Relaxed structures: TiO

In TiO, one Ti atom in 18 (6-fold site) was replaced by Co, Ru or Pt. All runs used one cell of 36 atoms, in which the atoms and the lattice relaxed.

TiO (P-62m), relaxed in HSE12s:
{"group": "P-62m", "cell": {"a": 4.927, "c": 2.85}, "sites": [["O", "3f", 0, 0.6058, 0], ["Ti", "1a", 0, 0, 0], ["Ti", "2d", "1/3", "2/3", 0.5]]}

Co substituting for Ti (6-fold site) in TiO (P-62m), 1 in 18, spin-polarized, relaxed in r2SCAN:
36
Lattice="-2.4991 -4.326 5.7298 4.9914 0.0042 5.73 -2.4928 4.3236 5.7307" pbc="T T T"
O 1.974 0 2.834
O -0.963 -1.696 2.864
Ti 0.018 -0.004 2.874
O -0.984 1.663 2.903
O -0.937 -1.718 5.694
Ti 0.012 -0.023 5.7
O 1.971 -0.014 5.713
O -0.96 1.683 5.728
Ti 0.021 2.868 7.147
Ti 0.005 -2.835 7.156
Ti 2.507 -1.447 7.16
Ti -2.512 1.446 7.156
Ti 2.511 1.401 7.153
O 1.536 -2.627 8.595
O -0.936 -1.722 8.622
Ti 0.01 -0.025 8.608
O 1.972 -0.011 8.6
O -0.958 1.683 8.573
O 1.531 2.624 8.582
O -3.003 0.051 8.657
Ti 0.013 -2.893 10.009
Ti -2.458 -1.446 10.003
Ti 2.526 -1.447 10.05
Ti -2.465 1.45 10.036
Ti 2.515 1.448 10.016
Ti 0.022 2.879 10.008
O 1.507 -2.667 11.408
O -0.965 -1.709 11.449
Ti -4.972 -0.007 11.436
Ti 0.027 0.003 11.436
O 1.982 0.051 11.393
O 1.532 2.634 11.449
O -3.011 0.001 11.466
O -0.956 1.702 11.455
Co 1.866 -1.304 12.889
Ti 0.031 0.004 14.335

Co substituting for Ti (6-fold site) in TiO (P-62m), 1 in 18, spin-polarized, relaxed in PBEsol:
36
Lattice="-2.4848 -4.3052 5.668 4.966 0.002 5.6678 -2.4819 4.3041 5.6684" pbc="T T T"
O -0.955 -1.69 2.832
Ti 0.019 0 2.834
O 1.968 -0.003 2.805
O -0.982 1.667 2.855
O -0.928 -1.721 5.624
Ti 0.003 -0.022 5.653
O 1.961 -0.018 5.653
O -0.956 1.682 5.663
Ti -0.004 -2.824 7.079
Ti 2.497 -1.444 7.085
Ti -2.485 1.424 7.076
Ti 2.5 1.387 7.077
Ti 0.023 2.857 7.068
O 1.527 -2.612 8.502
O -0.928 -1.725 8.535
Ti 0.003 -0.024 8.499
O 1.962 -0.015 8.507
O -0.953 1.681 8.477
O 1.524 2.61 8.487
O -2.99 0.044 8.558
Ti 0.018 -2.881 9.906
Ti -2.443 -1.44 9.891
Ti 2.517 -1.447 9.943
Ti -2.447 1.444 9.922
Ti 2.501 1.442 9.906
Ti 0.025 2.864 9.901
O 1.5 -2.644 11.304
O -0.958 -1.702 11.327
Ti -4.945 -0.001 11.322
O -2.991 0 11.341
Ti 0.026 0.004 11.31
O 1.97 0.041 11.27
O -0.953 1.697 11.333
O 1.526 2.618 11.328
Co 1.825 -1.278 12.749
Ti 0.029 0.007 14.183

Ru substituting for Ti (6-fold site) in TiO (P-62m), 1 in 18, relaxed in r2SCAN:
36
Lattice="-2.5063 -4.3342 5.7566 5.0035 0.0036 5.7554 -2.4989 4.3286 5.7556" pbc="T T T"
O -0.967 -1.693 2.887
Ti 0.021 -0.006 2.896
O 1.973 0.005 2.861
O -0.996 1.667 2.953
O -0.931 -1.724 5.705
Ti -0.008 -0.016 5.757
O 1.959 -0.014 5.754
O -0.975 1.695 5.769
Ti -0.012 -2.832 7.206
Ti 2.502 -1.449 7.207
Ti -2.51 1.449 7.202
Ti 2.487 1.385 7.202
Ti 0.013 2.874 7.198
O 1.527 -2.626 8.645
Ti -0.012 -0.018 8.645
O -0.973 1.695 8.626
O 1.517 2.627 8.644
O -0.935 -1.729 8.701
O 1.959 -0.011 8.653
O -3.035 0.056 8.747
Ti 0.002 -2.898 10.07
Ti 2.534 -1.453 10.081
Ti -2.464 -1.449 10.09
Ti -2.463 1.459 10.097
Ti 2.507 1.464 10.078
Ti 0.017 2.884 10.073
O 1.96 0.057 11.417
O 1.502 -2.671 11.46
O -0.984 -1.715 11.518
Ti -4.982 -0.011 11.513
O -3.022 0.005 11.542
Ti 0.005 0.008 11.499
O -0.969 1.71 11.528
O 1.53 2.644 11.522
Ru 1.817 -1.295 12.963
Ti 0.01 0.008 14.424

Ru substituting for Ti (6-fold site) in TiO (P-62m), 1 in 18, relaxed in PBEsol:
36
Lattice="-2.492 -4.3127 5.6997 4.9788 0.0015 5.6987 -2.488 4.3088 5.6986" pbc="T T T"
O 1.969 0 2.834
O -0.962 -1.687 2.857
Ti 0.024 -0.005 2.861
O -0.991 1.664 2.91
O -0.929 -1.719 5.649
Ti -0.008 -0.016 5.701
O 1.952 -0.018 5.697
O -0.973 1.689 5.711
Ti -0.018 -2.825 7.135
Ti 2.491 -1.444 7.137
Ti -2.502 1.429 7.131
Ti 2.473 1.375 7.131
Ti 0.013 2.86 7.126
O -0.97 1.688 8.538
O 1.516 -2.609 8.562
O -0.933 -1.725 8.615
Ti -0.012 -0.019 8.557
O 1.952 -0.014 8.568
O 1.509 2.61 8.555
O -3.022 0.058 8.669
Ti 0.004 -2.883 9.974
Ti -2.452 -1.442 9.99
Ti 2.521 -1.448 9.982
Ti -2.448 1.457 9.997
Ti 2.496 1.46 9.974
Ti 0.017 2.869 9.973
O 1.949 0.057 11.296
O 1.496 -2.653 11.359
O -0.977 -1.711 11.407
Ti -4.955 -0.008 11.407
O -3.002 0.002 11.427
Ti 0.004 0.01 11.383
O -0.968 1.708 11.415
O 1.522 2.628 11.41
Ru 1.819 -1.275 12.834
Ti 0.007 0.011 14.284

Pt substituting for Ti (6-fold site) in TiO (P-62m), 1 in 18, relaxed in r2SCAN:
36
Lattice="-2.4136 -4.3964 5.8313 5.0772 -0.1191 5.8505 -2.4926 4.2952 5.7201" pbc="T T T"
O -0.961 -1.728 2.905
O 1.993 -0.109 2.918
Ti 0.022 -0.026 2.906
O -1.013 1.633 2.938
O -0.88 -1.786 5.7
Ti 0.058 -0.077 5.747
O -0.978 1.627 5.753
O 2.016 -0.126 5.85
Ti -2.568 1.426 7.138
Pt -1.956 -1.013 7.248
Ti 0.009 2.778 7.204
Ti 2.569 -1.567 7.303
Ti 2.622 1.303 7.267
Ti 0.093 -3.009 7.351
O -0.943 1.564 8.639
O 1.58 2.507 8.627
Ti 0.051 -0.179 8.735
O -3.002 -0.08 8.727
O 2.013 -0.139 8.711
O 1.657 -2.795 8.774
O -0.696 -1.98 9.033
Ti -2.418 1.313 10.092
Ti 2.534 1.341 10.092
Ti 0.039 2.741 10.093
Ti -2.386 -1.625 10.16
Ti 2.587 -1.585 10.196
Ti 0.177 -3.13 10.272
O 1.872 0.013 11.345
O 1.636 -2.824 11.616
O -2.942 -0.138 11.582
Ti 0.016 -0.127 11.562
O -0.927 1.573 11.575
O 1.581 2.525 11.556
Ti 2.662 -4.485 11.681
O -0.854 -1.887 11.659
Ti 0.121 -0.19 14.51

Pt substituting for Ti (6-fold site) in TiO (P-62m), 1 in 18, relaxed in PBEsol:
36
Lattice="-2.4059 -4.3709 5.7678 5.0541 -0.1185 5.784 -2.4884 4.2768 5.6613" pbc="T T T"
O -0.962 -1.72 2.877
O 1.984 -0.107 2.884
Ti 0.02 -0.026 2.875
O -1.013 1.627 2.906
O -0.867 -1.791 5.636
Ti 0.054 -0.078 5.69
O -0.982 1.621 5.69
Ti -2.406 -4.341 5.767
O 2.009 -0.125 5.789
Ti -2.564 1.421 7.064
Ti 0.002 2.765 7.124
Ti 2.555 -1.556 7.225
Pt -1.954 -1.027 7.164
Ti 2.604 1.311 7.188
Ti 0.087 -2.983 7.267
O -0.95 1.56 8.54
O 1.557 2.495 8.536
Ti 0.051 -0.169 8.638
O -3.001 -0.075 8.621
O 2.007 -0.132 8.62
O 1.645 -2.772 8.676
O -0.692 -1.961 8.929
Ti -2.379 -1.611 10.044
Ti -2.413 1.307 9.979
Ti 2.52 1.343 9.985
Ti 0.03 2.731 9.985
Ti 2.572 -1.568 10.091
Ti 0.174 -3.114 10.16
O 1.861 0.024 11.238
Ti 0.009 -0.124 11.445
O 1.561 2.517 11.433
O 1.627 -2.802 11.49
O -0.863 -1.876 11.53
O -2.934 -0.134 11.456
O -0.933 1.572 11.452
Ti 0.108 -0.184 14.347

Pt substituting for Ti (6-fold site) in TiO (P-62m), 1 in 18, relaxed in HSE06:
36
Lattice="-2.3903 -4.377 5.8204 5.0434 -0.1244 5.8415 -2.4722 4.2704 5.7036" pbc="T T T"
O -0.949 -1.72 2.896
O 1.987 -0.116 2.919
Ti 0.028 -0.025 2.892
O -1.001 1.625 2.921
O -0.877 -1.764 5.692
Ti 0.061 -0.074 5.727
O -0.964 1.615 5.741
Ti -2.394 -4.343 5.828
O 2.002 -0.129 5.841
Ti -2.539 1.419 7.121
Pt -1.947 -1.019 7.233
Ti 0.021 2.762 7.189
Ti 0.095 -3.023 7.338
Ti 2.554 -1.572 7.289
Ti 2.609 1.257 7.254
O -0.93 1.548 8.623
O 1.591 2.494 8.601
Ti 0.049 -0.189 8.721
O -2.971 -0.087 8.708
O 1.998 -0.143 8.689
O 1.649 -2.784 8.763
O -0.691 -1.98 9.017
Ti -2.364 -1.62 10.143
Ti -2.406 1.304 10.071
Ti 2.52 1.324 10.067
Ti 0.042 2.719 10.068
Ti 2.571 -1.58 10.174
Ti 0.182 -3.11 10.257
O 1.866 0.006 11.315
Ti 0.022 -0.128 11.516
O -0.916 1.56 11.54
O 1.578 2.503 11.531
O 1.629 -2.813 11.611
O -0.823 -1.879 11.642
O -2.91 -0.146 11.553
Ti 0.128 -0.19 14.501
